Relaxed structures: InAs

In InAs, every As atom was replaced by N, P or Sb. Each began in the structure of InAs, and the atoms and the lattice relaxed within its symmetry.

InAs (P63mc), relaxed in PBE+D3 (GPAW):
{"group": "P6_3mc", "cell": {"a": 4.32, "c": 7.103}, "sites": [["As", "2b", "1/3", "2/3", 0.3748], ["In", "2b", "1/3", "2/3", 0.0007]]}
